Relaxed structures: Mo3RuCN3

In Mo3RuCN3, every Mo atom was replaced by V, Cr or W. Each began in the structure of Mo3RuCN3, and the atoms and the lattice relaxed within its symmetry.

Mo3RuCN3 (P3m1), unstable to distortion according to a learned potential, relaxed in r2SCAN+rVV10:
{"group": "P3m1", "cell": {"a": 2.864, "c": 11.34}, "sites": [["C", "1b", "1/3", "2/3", 0.3705], ["Mo", "1a", 0, 0, 0.0053], ["Mo", "1a", 0, 0, 0.5011], ["Mo", "1a", 0, 0, 0.7515], ["N", "1b", "1/3", "2/3", 0.112], ["N", "1c", "2/3", "1/3", 0.6299], ["N", "1c", "2/3", "1/3", 0.8678], ["Ru", "1a", 0, 0, 0.2619]]}

V3RuCN3 (P3m1), unstable to distortion according to a learned potential, relaxed in r2SCAN+rVV10:
{"group": "P3m1", "cell": {"a": 2.78, "c": 10.726}, "sites": [["C", "1b", "1/3", "2/3", 0.3781], ["N", "1b", "1/3", "2/3", 0.0983], ["N", "1c", "2/3", "1/3", 0.6299], ["N", "1c", "2/3", "1/3", 0.8703], ["Ru", "1a", 0, 0, 0.2602], ["V", "1a", 0, 0, 0.51], ["V", "1a", 0, 0, 0.7537], ["V", "1a", 0, 0, 0.9994]]}

Cr3RuCN3 (P3m1), unstable to distortion according to a learned potential, relaxed in PBEsol:
{"group": "P3m1", "cell": {"a": 2.711, "c": 10.511}, "sites": [["C", "1b", "1/3", "2/3", 0.3868], ["Cr", "1a", 0, 0, 0.5092], ["Cr", "1a", 0, 0, 0.752], ["Cr", "1a", 0, 0, 0.9979], ["N", "1b", "1/3", "2/3", 0.0992], ["N", "1c", "2/3", "1/3", 0.6315], ["N", "1c", "2/3", "1/3", 0.8668], ["Ru", "1a", 0, 0, 0.2566]]}

Cr3RuCN3 (P3m1), unstable to distortion according to a learned potential, relaxed in r2SCAN+rVV10:
{"group": "P3m1", "cell": {"a": 2.725, "c": 10.547}, "sites": [["C", "1b", "1/3", "2/3", 0.3865], ["Cr", "1a", 0, 0, 0.5101], ["Cr", "1a", 0, 0, 0.7522], ["Cr", "1a", 0, 0, 0.9982], ["N", "1b", "1/3", "2/3", 0.097], ["N", "1c", "2/3", "1/3", 0.6311], ["N", "1c", "2/3", "1/3", 0.8666], ["Ru", "1a", 0, 0, 0.2583]]}

W3RuCN3 (P3m1), unstable to distortion according to a learned potential, relaxed in r2SCAN+rVV10:
{"group": "P3m1", "cell": {"a": 2.858, "c": 11.537}, "sites": [["C", "1b", "1/3", "2/3", 0.3722], ["N", "1b", "1/3", "2/3", 0.1092], ["N", "1c", "2/3", "1/3", 0.6312], ["N", "1c", "2/3", "1/3", 0.8667], ["Ru", "1a", 0, 0, 0.2661], ["W", "1a", 0, 0, 0.0033], ["W", "1a", 0, 0, 0.5002], ["W", "1a", 0, 0, 0.751]]}

Cr3RuCN3 (P3m1), held on the lattice of Mo3RuCN3, spin-polarized, relaxed in PBEsol:
{"group": "P3m1", "cell": {"a": 2.849, "c": 11.279}, "sites": [["C", "1b", "1/3", "2/3", 0.3984], ["Cr", "1a", 0, 0, 0.5233], ["Cr", "1a", 0, 0, 0.7503], ["Cr", "1a", 0, 0, 0.9901], ["N", "1b", "1/3", "2/3", 0.0606], ["N", "1c", "2/3", "1/3", 0.6327], ["N", "1c", "2/3", "1/3", 0.8543], ["Ru", "1a", 0, 0, 0.2903]]}

Cr3RuCN3 (P3m1), held on the lattice of Mo3RuCN3, spin-polarized, relaxed in r2SCAN+rVV10 (doubtful):
{"group": "P3m1", "cell": {"a": 2.864, "c": 11.341}, "sites": [["C", "1b", "1/3", "2/3", 0.3963], ["Cr", "1a", 0, 0, 0.5242], ["Cr", "1a", 0, 0, 0.7498], ["Cr", "1a", 0, 0, 0.99], ["N", "1b", "1/3", "2/3", 0.0619], ["N", "1c", "2/3", "1/3", 0.6324], ["N", "1c", "2/3", "1/3", 0.8535], ["Ru", "1a", 0, 0, 0.2918]]}
